Relaxed structures: NbPCl

In NbPCl, every Cl atom was replaced by F, Br or I. Each began in the structure of NbPCl, and the atoms and the lattice relaxed within its symmetry.

NbPCl (P-6m2), unstable to distortion according to a learned potential, relaxed in PBE+D3(BJ) (VASP):
{"group": "P-6m2", "cell": {"a": 3.126, "c": 12.72}, "sites": [["Cl", "2i", "2/3", "1/3", 0.362], ["Nb", "1b", 0, 0, 0.5], ["Nb", "1e", "2/3", "1/3", 0], ["P", "2g", 0, 0, 0.1405]]}

NbPF (P-6m2), unstable to distortion according to a learned potential, relaxed in PBE+D3(BJ) (VASP) (doubtful):
{"group": "P-6m2", "cell": {"a": 2.893, "c": 12.75}, "sites": [["F", "2i", "2/3", "1/3", 0.3832], ["Nb", "1b", 0, 0, 0.5], ["Nb", "1e", "2/3", "1/3", 0], ["P", "2g", 0, 0, 0.1553]]}

NbPI (P-6m2), unstable to distortion according to a learned potential, relaxed in PBE+D3(BJ) (VASP):
{"group": "P-6m2", "cell": {"a": 3.475, "c": 12.462}, "sites": [["I", "2i", "2/3", "1/3", 0.3412], ["Nb", "1b", 0, 0, 0.5], ["Nb", "1e", "2/3", "1/3", 0], ["P", "2g", 0, 0, 0.1207]]}

NbPBr (P-6m2), held on the lattice of NbPCl, relaxed in PBE+D3(BJ) (VASP):
{"group": "P-6m2", "cell": {"a": 3.128, "c": 12.713}, "sites": [["Br", "2i", "2/3", "1/3", 0.3504], ["Nb", "1b", 0, 0, 0.5], ["Nb", "1e", "2/3", "1/3", 0], ["P", "2g", 0, 0, 0.1379]]}
